Crystal record: Mo6GaSb (Pm-3)

The starting structure is that of Mo3Si (Pm-3n), with Si replaced by equal parts of Ga and Sb in one ordered arrangement.

Method
The geometry is from PBE (Quantum ESPRESSO, 50 Ry cutoff) under symmetry constraints. Values from the machine-learned potential PET-OMAD-S follow a separate relaxation.

Computing times, on virtual CPUs of a shared server
Method | k-points | One run
PBE (Quantum ESPRESSO) | 7×7×7 | 2 min on 2 CPUs
r2SCAN (VASP) | 7×7×7 | not given
PET-OMAD-S | n/a | under 1 s on 1 CPU
One run is the wall time to compute the 8-atom cell from scratch, at fixed geometry with those k-points, plus any analysis of its bands, orbitals and charges, which differs between methods.

The density of states is a broadened average over interpolated bands, and can be 20% or more from the value at the Fermi level itself.

Properties
Method | Formation energy (eV/atom) | Volume per atom (Å³) | Bulk modulus (GPa) | Density of states at E_F (states/eV per atom)
PBE | −0.025 | 16.00 | n/a | 0.51
PET-OMAD-S | −0.082 | 15.50 | 231 | n/a

It has no band gap in PBE, and the states at the Fermi level are mainly Mo d.

Stability
At 0 K, PET-OMAD-S finds no imaginary vibration in a supercell of 64 atoms.

Structure
Cubic, Pm-3 (No. 200), with a = 5.039 Å
Ga 1b (1/2, 1/2, 1/2)
Mo 6g (0, 0.255, 1/2)
Sb 1a (0, 0, 0)